Crystal record: TiCu3 (P63/mmc)

TiCu3 was modelled from TiRh3 (P63/mmc) by replacing Rh by Cu.

How was it computed?
We optimised the atoms and lattice with plane-wave r2SCAN, keeping the symmetry. For comparison we relaxed it with PBEsol.

Computing times, on virtual CPUs of a shared AMD EPYC server
Method | k-points | One run
r2SCAN | 8×8×8 | 31 s on 1 CPU
PBEsol | 8×8×8 | 27 s on 1 CPU
r2SCAN+SOC | 8×8×8 | 89 s on 1 CPU
HSE06 | 7×7×7 | 44 s on 6 CPUs
One run is the wall time to compute the 8-atom cell from scratch, at fixed geometry with those k-points, plus any analysis of its bands, orbitals and charges, which differs between methods.

The resistivity is only the part that phonons cause in a perfect, ordered crystal, by the Boltzmann equation with harmonic phonons and no thermal expansion. In tests, half of 74 compounds measured 1.1 to 2 times r2SCAN's value, or 1.2 to 2.1 times PBEsol's, in part from their defects. A quarter measured more, carbides often several times as much, and a few about a third less than was computed. With a mean free path under about 3 nm a real metal's resistivity begins to saturate. That is left out, and may be why PBEsol puts titanium's and vanadium's about 25% high. Vanadium's is 60% high in r2SCAN, which makes its coupling too strong. The mean over directions is the inverse of the mean conductivity, and is near a polycrystal's value.

Where are the atoms?
The crystal is hexagonal (P63/mmc). Its primitive cell in fractional coordinates:
a, b, c = 5.314, 5.314, 4.183 Å; α, β, γ = 90°, 90°, 120°
Ti 0.3333 0.6667 0.25
Ti 0.6667 0.3333 0.75
Cu 0.8383 0.6766 0.25
Cu 0.1617 0.3234 0.75
Cu 0.1617 0.8383 0.75
Cu 0.8383 0.1617 0.25
Cu 0.3234 0.1617 0.25
Cu 0.6766 0.8383 0.75

What is known of its stability?
At 0 K, r2SCAN finds no imaginary vibration in a supercell of 96 atoms.

What does the calculation predict?
Method | Formation energy (eV/atom) | Volume per atom (Å³) | Resistivity from phonons at 300 K (mean over directions), in μΩ cm | Bulk modulus (GPa)
r2SCAN | −0.021 | 12.79 | 44.6 | n/a
PBEsol | −0.032 | 12.60 | 39.7 | 157

It has no band gap in r2SCAN. It has none in HSE06 either.